Relaxed structures: Zn4SSe2Te

In Zn4SSe2Te, every Zn atom was replaced by Mg, Hg or Pb. Each began in the structure of Zn4SSe2Te, and the atoms and the lattice relaxed within its symmetry.

Pb4SSe2Te (Pm), unstable to distortion according to a learned potential, relaxed in PBE (VASP):
{"group": "Pm", "cell": {"a": 6.29, "b": 4.838, "c": 9.876, "beta": 90.12}, "sites": [["Pb", "1a", 0.0292, 0, 0.6739], ["Pb", "1a", 0.5668, 0, 0.3374], ["Pb", "1b", 0.0537, 0.5, 0.1496], ["Pb", "1b", 0.5548, 0.5, 0.827], ["S", "1a", 0.5802, 0, 0.6673], ["Se", "1b", 0.0704, 0.5, 0.8403], ["Se", "1b", 0.5704, 0.5, 0.1553], ["Te", "1a", 0.071, 0, 0.3492]]}
